CaSr2As2 (P-3m1)

CaSr2As2 was derived from CaBe2As2 (P-3m1) by replacing Be by Sr.

Method
r2SCAN: meta-GGA DFT (VASP), gave the structure
G0W0@r2SCAN: many-body GW (VASP), at the r2SCAN geometry

Computing times, on virtual CPUs of a shared Intel Xeon server
Method | k-points | One run
r2SCAN (VASP) | 6×6×3 | not given
GLLB-SC (GPAW) | 6×6×3 | 79 s on 2 CPUs
TASK (GPAW) | 6×6×3 | 88 s on 2 CPUs
HSE06 (VASP) | 4×4×2 | not given
HSEsol (VASP) | 4×4×2 | not given
G0W0@r2SCAN (VASP) | 4×4×2 | not given
evGW0@r2SCAN (VASP) | 3×3×2 | not given
One run is the wall time to compute the 5-atom cell from scratch, at fixed geometry with those k-points, plus any analysis of its bands, orbitals and charges, which differs between methods.

The cell's proportions changed by 36% as it relaxed. The G0W0@r2SCAN k-mesh misses a band edge, which was reached by a step of 0.29 eV along the r2SCAN bands. A mobility here is the drift mobility that phonons alone allow, with no impurities, defects or alloy disorder; a Hall mobility can be 0.6 to 2 times that. It is from the Boltzmann equation at the r2SCAN geometry, with bands fitted to a separate HSE06 run and spin–orbit coupling added. The phonons and couplings are PBEsol's, as the program for them takes no meta-GGA. The phonons are adjusted to match the speeds of sound and zone-centre vibrations of r2SCAN (VASP), and PBEsol's permittivity is lowered by a rule tuned to measured ones. In tests with r2SCAN the mobility was 0.7 to 1.2 times the highest measured one for the purest crystals (Si, Ge, GaAs and InP). Across 33 crystals this ratio was typically 1.3, as it was with PBEsol, and between 0.8 and 5 in four cases out of five. A change of under about 10% can be numerical. For electrons, two kinds of valley lie so close in energy that HSE06's usual error could change the mobility greatly.

Structure
Trigonal, P-3m1 (No. 164), with a = 5.163 Å, c = 6.741 Å
Sr 2d (1/3, 2/3, 0.309)
Ca 1a (0, 0, 0)
As 2d (2/3, 1/3, 0.209)

Properties
Method | Band gap (eV) | Formation energy (eV/atom) | Volume per atom (Å³) | Electron mobility at 300 K (mean over directions), in cm²/(V s)
r2SCAN | 0.87 | −1.295 | 31.12 | 67.9
G0W0@r2SCAN | 1.47 | n/a | n/a | n/a

In r2SCAN the gap is indirect; the valence edge is mainly As p; the conduction edge is mainly Sr d and Ca d. The self-consistent evGW0@r2SCAN in the program VASP gives a band gap of 1.51 eV. LDA in the program GPAW disagrees on the band gap, giving 0.37 eV. PBEsol in the program Quantum ESPRESSO disagrees on the band gap, giving 0.45 eV.

Stability
At 0 K, r2SCAN finds no imaginary vibration at the zone centre.